Tetragonal KCu4O3 from first principles

This crystal was derived from KCu4S3 (P4/mmm) by replacing S by O.

How was it computed?
VASP relaxed the cell in PBEsol, with PBE PAW potentials (O, K_sv, Cu), a 520 eV cutoff, Gaussian smearing of 0.1 eV. A copy was also relaxed with the machine-learned potential MACE-MPA-0 and SCAN (VASP).

Computing times, on virtual CPUs of a shared server
Method | k-points | One run
PBEsol (VASP) | 10×10×4 | 2.9 min on 1 CPU
SCAN (VASP) | 10×10×4 | 3 min on 8 CPUs
MACE-MPA-0 | n/a | under 1 s on 1 CPU
One run is the wall time to compute the 8-atom cell from scratch, at fixed geometry with those k-points, plus any analysis of its bands, orbitals and charges, which differs between methods.

A machine-learned potential finds that this structure, once disturbed, distorts and gains at least 199 meV per atom. The density of states is a broadened average over interpolated bands, and can be 20% or more from the value at the Fermi level itself.

Where are the atoms?
data_KCu4O3
_symmetry_space_group_name_H-M 'P4/mmm'
_symmetry_Int_Tables_number 123
_cell_length_a 3.685
_cell_length_b 3.685
_cell_length_c 7.829
_cell_angle_alpha 90
_cell_angle_beta 90
_cell_angle_gamma 90
loop_
_atom_site_label
_atom_site_fract_x
_atom_site_fract_y
_atom_site_fract_z
O1 0 0 0
O2 0.5 0.5 0.2486
K1 0 0 0.5
Cu1 0 0.5 0.1675

What is known of its stability?
At 0 K, local-orbital PBEsol in the program SIESTA finds it unstable, with imaginary vibration at the zone centre (down to 77i cm⁻¹).

What does the calculation predict?
Property | PBEsol | MACE-MPA-0 | SCAN
Formation energy (eV/atom) | −0.420 | −0.499 | n/a
Volume per atom (Å³) | 13.29 | 13.94 | 13.33
Density of states at E_F (states/eV per atom) | 0.70 | n/a | 0.59
Highest phonon at Γ (cm⁻¹) | n/a | 353 | n/a

It has no band gap in PBEsol, and the states at the Fermi level are mainly Cu d and O p. In GPAW, PBEsol gives a formation energy of −0.373 eV/atom. Local-orbital PBEsol in the program SIESTA disagrees on the highest TO phonon at Γ, giving 442 cm⁻¹.